Relaxed structures: ZrTe2

Biaxial strain was applied to a sheet of ZrTe2 in its plane. Positive strain is tensile. Only the atoms relaxed in the strained cells.

A sheet of ZrTe2, relaxed in PBEsol (VASP):
3
Lattice="3.8762 0 0 -1.9381 3.3569 0 0 0 16.6437" pbc="T T F"
Te 1.938 1.119 6.506
Zr 0 0 8.322
Te 0 2.238 10.138

A sheet of ZrTe2, -1.5% biaxial strain in its plane, relaxed in PBEsol (VASP):
3
Lattice="3.8181 0 0 -1.909 3.3065 0 0 0 16.6437" pbc="T T F"
Te 1.909 1.102 6.48
Zr 0 0 8.322
Te 0 2.204 10.164

A sheet of ZrTe2, -0.75% biaxial strain in its plane, relaxed in PBEsol (VASP):
3
Lattice="3.8471 0 0 -1.9236 3.3317 0 0 0 16.6437" pbc="T T F"
Te 1.924 1.111 6.493
Zr 0 0 8.322
Te 0 2.221 10.151

A sheet of ZrTe2, +0.75% biaxial strain in its plane, relaxed in PBEsol (VASP):
3
Lattice="3.9053 0 0 -1.9526 3.3821 0 0 0 16.6437" pbc="T T F"
Te 1.953 1.127 6.519
Zr 0 0 8.322
Te 0 2.255 10.124

A sheet of ZrTe2, +1.5% biaxial strain in its plane, relaxed in PBEsol (VASP):
3
Lattice="3.9344 0 0 -1.9672 3.4073 0 0 0 16.6437" pbc="T T F"
Te 1.967 1.136 6.535
Zr 0 0 8.322
Te 0 2.272 10.109
